Computed properties of Ti3Ta2Cu5 (P3m1)

The starting structure is that of Ti (P6_3/mmc), with 1/2 of the Ti replaced by Cu and 1/5 of the Ti replaced by Ta in one ordered arrangement.

VASP relaxed the cell in r2SCAN, with PBE PAW potentials (Ti_sv, Cu, Ta_pv), a 500 eV cutoff, Gaussian smearing of 0.1 eV. A copy was also relaxed with PBEsol (Quantum ESPRESSO) and the machine-learned potential PET-OMat-S.

Computing times, on virtual CPUs of a shared Intel Xeon server
Method | k-points | One run
r2SCAN (VASP) | 13×13×2 | not given
r2SCAN (GPAW) | 13×13×2 | 6.1 min on 8 CPUs
PBEsol (Quantum ESPRESSO) | 13×13×2 | not given
PET-OMat-S | n/a | under 1 s on 1 CPU
One run is the wall time to compute the 10-atom cell from scratch, at fixed geometry with those k-points, plus any analysis of its bands, orbitals and charges, which differs between methods.

A machine-learned potential finds that this structure, once disturbed, distorts and gains at least 130 meV per atom. The density of states is a broadened average over interpolated bands, and can be 20% or more from the value at the Fermi level itself. The k-mesh alone can make changes of about 3% in the density of states, so its trend here is hardly resolved.

Method | Formation energy (eV/atom) | Volume per atom (Å³) | Density of states at E_F (states/eV per atom)
r2SCAN | 0.185 | 14.88 | 0.93
PBEsol | 0.158 | 14.41 | 0.96
PET-OMat-S | 0.139 | 15.08 | n/a

It has no band gap in r2SCAN.

At 0 K, PET-OMat-S finds a vibration that is very soft or unstable. In r2SCAN it is unstable against its elements.

The crystal is trigonal (P3m1). Its primitive cell in extended XYZ format, in Å:
10
Lattice="2.7821 0 0 -1.3911 2.4094 0 0 0 22.2048" pbc="T T T"
Ti 1.391 0.803 7.398
Ti 1.391 0.803 11.786
Ti 0 1.606 19.465
Cu 0 1.606 1.375
Cu 1.391 0.803 3.29
Cu 0 1.606 5.238
Cu 0 1.606 9.594
Cu 1.391 0.803 21.633
Ta 0 1.606 14.31
Ta 1.391 0.803 16.934